Crystal record: FePd8CuNi (Cm)

FePd8CuNi was modelled from FePd8Cu2 (C2/m) by replacing 50% of the Cu by Ni in an ordered pattern.

Method
Structure relaxed by r2SCAN in our DFT code. Also run on that structure: the hybrid HSE06 (our DFT code). Relaxed separately: PBEsol (our DFT code).

Computing times, on virtual CPUs of a shared AMD EPYC server
Method | k-points | One run
r2SCAN (our DFT code) | 9×9×6 | 5.5 min on 6 CPUs
r2SCAN (VASP) | 9×9×6 | not given
PBEsol (our DFT code) | 9×9×6 | 4.7 min on 2 CPUs
r2SCAN+rVV10 (our DFT code) | 9×9×6 | 5 min on 4 CPUs
HSE06 (our DFT code) | 9×9×6 | 4.9 min on 16 CPUs
HSE12s (our DFT code) | 9×9×6 | 7.4 min on 16 CPUs
One run is the wall time to compute the 11-atom cell from scratch, at fixed geometry with those k-points, plus any analysis of its bands, orbitals and charges, which differs between methods.

HSE06 tends to make a metal's bands too wide and its moments too large, so a GGA is often nearer to measurement. The density of states is a broadened average over interpolated bands, and can be 20% or more from the value at the Fermi level itself. Bulk FePd8CuNi was computed with parallel spins. At its relaxed geometry under PBEsol, the lower of two antiparallel starts ends about 35 meV per magnetic atom higher, and no other order was tried. A review of the runs doubts the spin moment per atom and density of states from HSE12s (our DFT code), as the run may have ended in a false, metastable or unconverged electronic or spin state.

Structure
The crystal is monoclinic (Cm). Its primitive cell in extended XYZ format, in Å:
11
Lattice="-7.1019 0.0241 0.0072 -6.0404 -3.735 0.0072 1.6397 0.463 5.8348" pbc="T T T"
Fe -11.489 -3.244 5.838
Ni -3.02 -0.853 2.119
Cu -8.497 -2.399 3.73
Pd -0.532 -0.15 2.644
Pd -10.977 -3.1 3.189
Pd -0.862 -0.243 5.35
Pd -10.634 -3.003 0.503
Pd -3.408 -0.962 4.731
Pd -8.102 -2.288 1.133
Pd -5.524 -1.56 1.576
Pd -5.969 -1.686 4.28

Properties
Method | Formation energy (eV/atom) | Spin moment per atom (μB) | Volume per atom (Å³) | Density of states within 0.4 eV of E_F (states/eV per atom)
r2SCAN | −0.085 | 0.62 | 14.15 | 0.79
HSE06 | n/a | 0.64 | n/a | 0.39
PBEsol | −0.039 | 0.57 | 13.76 | 1.14

It has no band gap in r2SCAN, and the states at the Fermi level are mainly Pd d. It has none in HSE06 or HSE12s either. In VASP, r2SCAN gives a density of states within 0.4 eV of E_F of 0.87 states/eV per atom.

Stability
At 0 K, the machine-learned potential PET-OMat-S finds no imaginary vibration in a supercell of 22 atoms.